Relaxed structures: Na6AsPS8

One point defect at a time was put into Na6AsPS8: Na vacancy (site 3 of 4); As-on-S antisite (next to 1 P). The perfect cell has 32 atoms. Its lattice was held, and the atoms relaxed.

Na6AsPS8 (P-4), relaxed in r2SCAN (VASP):
{"group": "P-4", "cell": {"a": 6.955, "c": 7.114}, "sites": [["As", "1b", 0, 0, 0.5], ["Na", "1a", 0, 0, 0], ["Na", "1d", 0.5, 0.5, 0.5], ["Na", "2g", 0, 0.5, 0.0754], ["Na", "2g", 0, 0.5, 0.5768], ["P", "1c", 0.5, 0.5, 0], ["S", "4h", 0.1609, 0.2001, 0.3257], ["S", "4h", 0.3112, 0.3483, 0.8348]]}

A neutral Na vacancy (site 3 of 4) in Na6AsPS8 (P-4), 32-atom cell, relaxed in r2SCAN (VASP):
{"group": "I-4", "cell": {"a": 9.836, "c": 14.227}, "sites": [["As", "4e", 0, 0, 0.2506], ["Na", "2b", 0, 0, 0.5], ["Na", "2c", 0, 0.5, 0.25], ["Na", "2d", 0, 0.5, 0.75], ["Na", "8g", 0.2259, 0.7691, 0.0313], ["Na", "8g", 0.247, 0.2499, 0.7145], ["P", "4f", 0, 0.5, 0.506], ["S", "8g", 0.0159, 0.6691, 0.4227], ["S", "8g", 0.0171, 0.8151, 0.168], ["S", "8g", 0.0173, 0.6693, 0.9112], ["S", "8g", 0.0208, 0.8201, 0.6612]]}

A neutral Na vacancy (site 3 of 4) in Na6AsPS8 (P-4), 32-atom cell, relaxed in PBEsol (VASP):
{"group": "I-4", "cell": {"a": 9.8, "c": 14.081}, "sites": [["As", "4e", 0, 0, 0.2478], ["Na", "2b", 0, 0, 0.5], ["Na", "2c", 0, 0.5, 0.25], ["Na", "2d", 0, 0.5, 0.75], ["Na", "8g", 0.2238, 0.7741, 0.0201], ["Na", "8g", 0.247, 0.2498, 0.7268], ["P", "4f", 0, 0.5, 0.5071], ["S", "8g", 0.0108, 0.6707, 0.4226], ["S", "8g", 0.011, 0.8132, 0.1631], ["S", "8g", 0.0124, 0.6703, 0.9081], ["S", "8g", 0.0147, 0.8192, 0.6614]]}

A neutral As-on-S antisite (next to 1 P) in Na6AsPS8 (P-4), 32-atom cell, spin-polarized, relaxed in r2SCAN (VASP):
32
Lattice="-6.9555 6.9555 0 -6.9555 -6.9555 0 6.9555 0 7.1136" pbc="T T T"
Na -6.862 -0.094 0.003
Na -0.09 0.077 0.004
P -3.474 3.443 0.007
Na -10.343 -0.112 0.48
Na -3.479 0.002 0.542
S -2.072 -2.338 1.104
S -9.109 -2.477 1.186
S -4.797 2.4 1.179
As -4.858 -4.558 1.314
S -8.299 1.088 2.244
S -5.526 -1.209 2.331
S -5.592 5.887 2.298
S -1.471 1.115 2.392
Na -6.942 3.473 2.929
Na -7.068 -3.491 3.127
As -6.935 -0.027 3.522
Na -3.304 -3.354 3.6
As -0.044 -0.009 3.579
Na -3.526 3.514 3.569
Na 3.469 0.127 4.05
Na -3.494 -0.005 4.119
S -1.142 -1.45 4.79
S -5.83 1.376 4.764
S -1.139 5.591 4.777
S 1.052 1.355 4.859
S -2.419 -4.829 5.946
S -4.525 -2.196 5.95
S 2.451 -2.07 5.917
S -2.468 2.175 5.947
Na 0.004 -3.483 6.5
Na -0.004 3.473 6.575
P 3.503 -3.393 7.101

A neutral As-on-S antisite (next to 1 P) in Na6AsPS8 (P-4), 32-atom cell, spin-polarized, relaxed in PBEsol (VASP):
32
Lattice="-6.9299 6.9299 0 -6.9299 -6.9299 0 6.9299 0 7.0407" pbc="T T T"
Na -6.832 -0.107 0.004
P -3.468 3.436 0.01
Na -10.281 -0.093 0.387
Na -3.451 0.011 0.458
S -2.073 -2.309 1.118
S -9.085 -2.439 1.194
S -4.773 2.365 1.194
As -4.834 -4.583 1.323
S -8.271 1.112 2.197
S -5.512 -1.254 2.286
S -1.445 1.145 2.326
S -5.565 5.842 2.256
Na -6.91 3.454 2.984
Na -7.039 -3.478 3.163
As -6.913 -0.031 3.487
As -0.04 -0.001 3.54
Na -3.514 3.511 3.531
Na -3.325 -3.336 3.564
Na 3.453 0.121 3.93
Na -3.481 0.015 3.988
S -1.168 -1.426 4.766
S -5.785 1.357 4.755
S 1.084 1.357 4.824
S -1.173 5.574 4.751
S 2.415 -2.065 5.842
S -2.397 -4.792 5.859
S -4.549 -2.185 5.884
S -2.434 2.185 5.855
Na -0.002 -3.471 6.515
Na -0.009 3.432 6.588
P 3.483 -3.382 7.035
Na 6.876 0.034 7.04
